Crystal record: MgHfPt2SbAs (Fdd2)

This crystal was built from MgHfPt2Sb2 (I-42d) by replacing 50% of the Sb by As in an ordered pattern.

Method
r2SCAN: meta-GGA DFT (VASP), gave the structure
PBEsol: plane-wave DFT (VASP), relaxed for itself
PET-OMAD-S: machine-learned potential, relaxed for itself

Computing times, on virtual CPUs of a shared Intel Xeon server
Method | k-points | One run
r2SCAN (VASP) | 7×7×7 | not given
r2SCAN (GPAW) | 7×7×7 | 20 min on 8 CPUs
PBEsol (VASP) | 7×7×7 | not given
mBEEF (VASP) | 7×7×7 | not given
LAK (VASP) | 7×7×7 | not given
HSE06 (VASP) | 6×6×6 | not given
PET-OMAD-S | n/a | under 1 s on 1 CPU
One run is the wall time to compute the 12-atom cell from scratch, at fixed geometry with those k-points, plus any analysis of its bands, orbitals and charges, which differs between methods. HSE06 (VASP) takes its exact exchange from every second k-point along each axis.

Structure
The crystal is orthorhombic (Fdd2). Its primitive cell in extended XYZ format, in Å:
12
Lattice="-3.0952 3.0952 6.2408 3.0952 -3.0952 6.2408 3.129 3.129 -6.2408" pbc="T T T"
Mg 0.017 3.112 3.138
Mg 0 0 0.017
As 0.017 3.112 6.193
As 0 0 3.073
Sb 0.017 3.112 0.071
Sb 0 0 9.432
Hf 3.112 0.017 3.102
Hf 0 0 6.223
Pt 1.525 1.487 4.669
Pt 4.599 1.542 1.549
Pt 1.604 1.642 -1.571
Pt -1.47 1.587 7.79

Properties
Method | Formation energy (eV/atom) | Volume per atom (Å³) | Bulk modulus (GPa)
r2SCAN | −0.931 | 20.15 | n/a
PBEsol | −0.823 | 19.92 | n/a
PET-OMAD-S | −0.795 | 20.01 | 117

It has no band gap in r2SCAN.

Stability
At 0 K, PET-OMAD-S finds no imaginary vibration at the zone centre. Its r2SCAN energy of mixing from MgHfPt2Sb2 and MgHfPt2As2 in the I-42d structure is +16 meV/atom.